Trigonal Li2TaNbS6 from first principles

Li2TaNbS6 was derived from LiNbO3 (Cc) by making a 2 + 2 superlattice of Nb and Ta (0001) planes, then replacing O by S.

Method
VASP relaxed the cell in PBEsol, with PBE PAW potentials (Li_sv, S, Nb_sv, Ta_pv), a 520 eV cutoff, Gaussian smearing of 0.02 eV. That geometry also served for the hybrid HSE06@PBE (GPAW). A copy was also relaxed with the machine-learned potential MACE-MPA-0.

Computing times, on virtual CPUs of a shared server
Method | k-points | One run
PBEsol (VASP) | 4×4×4 | not given
HSE06@PBE (GPAW) | 2×2×2 | 3.5 min on 6 CPUs
MACE-MPA-0 | n/a | under 1 s on 1 CPU
One run is the wall time to compute the 20-atom cell from scratch, at fixed geometry with those k-points, plus any analysis of its bands, orbitals and charges, which differs between methods.

A machine-learned potential finds that this structure, once disturbed, distorts and gains at least 12 meV per atom. The formation energy's elemental references include the S8 molecule.

Structure
Trigonal, R3 (No. 146, hexagonal axes), with a = 6.232 Å, c = 33.110 Å
Li 3a (0, 0, 0.1524), 3a (0, 0, 0.6529), 3a (0, 0, 0.4024), 3a (0, 0, 0.9028)
S 9b (0.3352, 0.3075, 0.0367), 9b (0.3033, 0.3300, 0.2037), 9b (0.0019, 0.3629, 0.1204), 9b (0.3366, 0.0283, 0.2867)
Ta 3a (0, 0, 0.0003), 3a (0, 0, 0.2503)
Nb 3a (0, 0, 0.5004), 3a (0, 0, 0.7505)

Properties
Band gap (eV): PBEsol gives 0.55, HSE06@PBE gives 1.41
Formation energy (eV/atom): PBEsol gives −0.978, MACE-MPA-0 gives −0.906
Volume per atom (Å³): PBEsol gives 18.56, MACE-MPA-0 gives 19.64
Harmonic-mean hole mass (m_e): PBEsol gives 0.53

In PBEsol the gap is direct; the valence edge is mainly S p; the conduction edge is mainly Nb d, Ta d and S p.

Stability
At 0 K, MACE-MPA-0 finds it unstable against strain.